Crystal record: PtIrNi (P3m1)

This crystal was built from RuCoNi (P3m1; itself made from Co by substitution) by replacing Ru by Pt, then replacing Co by Ir. The last r2SCAN run on this cell left a force of 0.07 eV/Å, so it isn't at rest in the electronic state that this run found.

Method
Our DFT code relaxed the cell in r2SCAN, with our DFT code's soft PAW datasets, plane waves to 500 eV, Gaussian smearing of 0.1 eV. A copy was also relaxed with the hybrid HSE06 (our DFT code) and PBEsol (our DFT code).

Computing times, on virtual CPUs of a shared Intel Xeon server
Method | k-points | One run
r2SCAN (our DFT code) | 16×16×3 | 4 min on 2 CPUs
r2SCAN (VASP) | 16×16×3 | not given
PBEsol (our DFT code) | 16×16×3 | 3.7 min on 1 CPU
r2SCAN+rVV10 (our DFT code) | 16×16×3 | 4.7 min on 1 CPU
HSE06 (our DFT code) | 13×13×3 | 3.1 min on 12 CPUs
PBEsol+DMFT (w2dynamics) | 22×22×4 | not given
One run is the wall time to compute the 6-atom cell from scratch, at fixed geometry with those k-points, plus any analysis of its bands, orbitals and charges, which differs between methods. DMFT's k-points and times are for primitive cells, which can have fewer atoms, and one run covers its bands and all the iterations of its loop.

r2SCAN tends to overstate a metal's moments. HSE06 tends to make a metal's bands too wide and its moments too large, so a GGA is often nearer to measurement. The density of states is a broadened average over interpolated bands, and can be 20% or more from the value at the Fermi level itself. Bulk PtIrNi was computed with parallel spins. At its relaxed geometry under PBEsol, one antiparallel start ends within 15 meV per magnetic atom, so the true order is left open. That test may not hold for r2SCAN, which finds much larger moments.

Structure
The crystal is trigonal (P3m1). Its primitive cell in extended XYZ format, in Å:
6
Lattice="2.6997 0 0 -1.3499 2.338 0 0 0 13.0036" pbc="T T T"
Ir 1.35 0.779 7.812
Ir 1.35 0.779 11.908
Ni 0 1.559 0.938
Ni 0 1.559 9.839
Pt 1.35 0.779 3.037
Pt 0 1.559 5.476

Properties
Property | Method and value
Formation energy (eV/atom) | r2SCAN gives 0.060, PBEsol gives 0.075
Spin moment per atom (μB) | r2SCAN gives 0.58, HSE06 gives 0.82, PBEsol gives 0.20
Volume per atom (Å³) | r2SCAN gives 13.68, PBEsol gives 13.39
Density of states at E_F (states/eV per atom) | r2SCAN gives 1.26, HSE06 gives 0.47, PBEsol gives 1.74

It has no band gap in r2SCAN, and the states at the Fermi level are mainly Ni d, Pt d and Ir d. It has none in HSE06 either. Dynamical mean-field theory (PBEsol+DMFT in w2dynamics; U = 8.5 eV and J = 0.93 eV on Ni d) describes the paramagnet at 600 K. Such results depend on U and J. The paramagnet is a Fermi liquid. It has a mass enhancement of 1.4 and no large unscreened d moment.

Stability
At 0 K, the machine-learned potential SevenNet-0 finds no imaginary vibration at the zone centre. In r2SCAN it is unstable against its elements.